Relaxed structures: MgBeSi2As4

One point defect at a time was put into MgBeSi2As4: Mg-on-Be antisite; Si vacancy (site 2 of 2). The perfect cell has 64 atoms. Its lattice was held, and the atoms relaxed.

MgBeSi2As4 (I-4), relaxed in r2SCAN+D4:
{"group": "I-4", "cell": {"a": 5.555, "c": 10.846}, "sites": [["As", "8g", 0.2297, 0.7588, 0.6337], ["Be", "2d", 0, 0.5, 0.75], ["Mg", "2a", 0, 0, 0], ["Si", "2b", 0, 0, 0.5], ["Si", "2c", 0, 0.5, 0.25]]}

A neutral Mg-on-Be antisite in MgBeSi2As4 (I-4), 64-atom cell, relaxed in r2SCAN:
{"group": "I-4", "cell": {"a": 11.154, "c": 21.765}, "sites": [["As", "8g", 0.1109, 0.8738, 0.9415], ["As", "8g", 0.1146, 0.3692, 0.9418], ["As", "8g", 0.115, 0.3709, 0.4424], ["As", "8g", 0.1188, 0.1359, 0.3088], ["As", "8g", 0.1194, 0.6357, 0.8076], ["As", "8g", 0.1207, 0.1351, 0.8077], ["As", "8g", 0.1215, 0.6319, 0.3075], ["As", "8g", 0.1283, 0.8571, 0.4362], ["Be", "2a", 0, 0, 0], ["Be", "4f", 0, 0.5, 0.5004], ["Be", "8g", 0.2492, 0.2498, 0.2501], ["Mg", "2b", 0, 0, 0.5], ["Mg", "8g", 0.0007, 0.7507, 0.1246], ["Mg", "8g", 0.0017, 0.747, 0.6265], ["Si", "2c", 0, 0.5, 0.25], ["Si", "2d", 0, 0.5, 0.75], ["Si", "4e", 0, 0, 0.2503], ["Si", "8g", 0.0004, 0.2494, 0.8747], ["Si", "8g", 0.0014, 0.7449, 0.3738], ["Si", "8g", 0.2448, 0.2448, 0.0005]]}

A neutral Mg-on-Be antisite in MgBeSi2As4 (I-4), 64-atom cell, relaxed in PBEsol:
{"group": "I-4", "cell": {"a": 11.12, "c": 21.729}, "sites": [["As", "8g", 0.1098, 0.3748, 0.1918], ["As", "8g", 0.1137, 0.8699, 0.1922], ["As", "8g", 0.1141, 0.8715, 0.6928], ["As", "8g", 0.1194, 0.6369, 0.5583], ["As", "8g", 0.1202, 0.1364, 0.0573], ["As", "8g", 0.1215, 0.6359, 0.0574], ["As", "8g", 0.1226, 0.1324, 0.5571], ["As", "8g", 0.1289, 0.3571, 0.686], ["Be", "2c", 0, 0.5, 0.25], ["Be", "4e", 0, 0, 0.2496], ["Be", "8g", 0.2492, 0.7498, 0.5001], ["Mg", "2d", 0, 0.5, 0.75], ["Mg", "8g", 0.0008, 0.2506, 0.3745], ["Mg", "8g", 0.0026, 0.2466, 0.8767], ["Si", "2a", 0, 0, 0], ["Si", "2b", 0, 0, 0.5], ["Si", "4f", 0, 0.5, 0.5002], ["Si", "8g", 0.0003, 0.7495, 0.1246], ["Si", "8g", 0.0014, 0.2446, 0.6236], ["Si", "8g", 0.2443, 0.2556, 0.2495]]}

A neutral Mg-on-Be antisite in MgBeSi2As4 (I-4), 64-atom cell, relaxed in r2SCAN+D4:
{"group": "I-4", "cell": {"a": 11.111, "c": 21.691}, "sites": [["As", "8g", 0.1108, 0.374, 0.1915], ["As", "8g", 0.1145, 0.8694, 0.1918], ["As", "8g", 0.1149, 0.8711, 0.6924], ["As", "8g", 0.119, 0.6361, 0.5588], ["As", "8g", 0.1196, 0.1358, 0.0576], ["As", "8g", 0.1209, 0.6352, 0.0577], ["As", "8g", 0.1218, 0.132, 0.5574], ["As", "8g", 0.1284, 0.3573, 0.6862], ["Be", "2c", 0, 0.5, 0.25], ["Be", "4e", 0, 0, 0.2496], ["Be", "8g", 0.2492, 0.7498, 0.5001], ["Mg", "2d", 0, 0.5, 0.75], ["Mg", "8g", 0.0007, 0.2507, 0.3746], ["Mg", "8g", 0.0019, 0.247, 0.8765], ["Si", "2a", 0, 0, 0], ["Si", "2b", 0, 0, 0.5], ["Si", "4f", 0, 0.5, 0.5003], ["Si", "8g", 0.0003, 0.7494, 0.1246], ["Si", "8g", 0.0013, 0.2449, 0.6238], ["Si", "8g", 0.2448, 0.7448, 0.2505]]}

A neutral Si vacancy (site 2 of 2) in MgBeSi2As4 (I-4), 64-atom cell, spin-polarized, relaxed in r2SCAN:
{"group": "I-4", "cell": {"a": 11.154, "c": 21.765}, "sites": [["As", "8g", 0.1127, 0.8692, 0.191], ["As", "8g", 0.1136, 0.8699, 0.6918], ["As", "8g", 0.1157, 0.3718, 0.1925], ["As", "8g", 0.1183, 0.3718, 0.6912], ["As", "8g", 0.1193, 0.6351, 0.559], ["As", "8g", 0.1199, 0.6356, 0.0578], ["As", "8g", 0.121, 0.1341, 0.5585], ["As", "8g", 0.1216, 0.1391, 0.0554], ["Be", "2c", 0, 0.5, 0.25], ["Be", "2d", 0, 0.5, 0.75], ["Be", "4e", 0, 0, 0.2495], ["Be", "8g", 0.2474, 0.7497, 0.5003], ["Mg", "8g", 0.001, 0.2436, 0.8776], ["Mg", "8g", 0.0016, 0.2504, 0.375], ["Si", "2b", 0, 0, 0.5], ["Si", "4f", 0, 0.5, 0.5002], ["Si", "8g", 0.0017, 0.2508, 0.6252], ["Si", "8g", 0.0046, 0.2502, 0.1236], ["Si", "8g", 0.2493, 0.7499, 0.2494]]}

A neutral Si vacancy (site 2 of 2) in MgBeSi2As4 (I-4), 64-atom cell, spin-polarized, relaxed in PBEsol (doubtful):
{"group": "I-4", "cell": {"a": 11.12, "c": 21.729}, "sites": [["As", "8g", 0.112, 0.1331, 0.5478], ["As", "8g", 0.113, 0.8709, 0.1922], ["As", "8g", 0.1132, 0.8721, 0.6902], ["As", "8g", 0.114, 0.37, 0.6925], ["As", "8g", 0.1182, 0.3734, 0.1915], ["As", "8g", 0.1198, 0.6369, 0.5576], ["As", "8g", 0.1211, 0.6353, 0.0587], ["As", "8g", 0.1221, 0.1356, 0.0581], ["Be", "2c", 0, 0.5, 0.25], ["Be", "2d", 0, 0.5, 0.75], ["Be", "4e", 0, 0, 0.2511], ["Be", "8g", 0.2492, 0.7499, 0.0003], ["Mg", "8g", 0.001, 0.251, 0.8746], ["Mg", "8g", 0.0051, 0.759, 0.3801], ["Si", "2a", 0, 0, 0], ["Si", "4f", 0, 0.5, 0.0002], ["Si", "8g", 0.0015, 0.2513, 0.1255], ["Si", "8g", 0.0057, 0.2458, 0.6223], ["Si", "8g", 0.2493, 0.7506, 0.749]]}

A neutral Si vacancy (site 2 of 2) in MgBeSi2As4 (I-4), 64-atom cell, spin-polarized, relaxed in r2SCAN+D4:
{"group": "I-4", "cell": {"a": 11.111, "c": 21.691}, "sites": [["As", "8g", 0.1128, 0.8697, 0.6909], ["As", "8g", 0.1135, 0.8702, 0.1918], ["As", "8g", 0.1154, 0.3715, 0.6924], ["As", "8g", 0.1184, 0.3723, 0.1912], ["As", "8g", 0.1195, 0.1374, 0.554], ["As", "8g", 0.1195, 0.6351, 0.059], ["As", "8g", 0.12, 0.6357, 0.5579], ["As", "8g", 0.1214, 0.1344, 0.0584], ["Be", "2c", 0, 0.5, 0.25], ["Be", "2d", 0, 0.5, 0.75], ["Be", "4e", 0, 0, 0.2505], ["Be", "8g", 0.2479, 0.7495, 0.0005], ["Mg", "8g", 0.0002, 0.243, 0.378], ["Mg", "8g", 0.0014, 0.2504, 0.8749], ["Si", "2a", 0, 0, 0], ["Si", "4f", 0, 0.5, 0.0002], ["Si", "8g", 0.0019, 0.2509, 0.1252], ["Si", "8g", 0.0047, 0.2493, 0.6234], ["Si", "8g", 0.2494, 0.75, 0.7494]]}
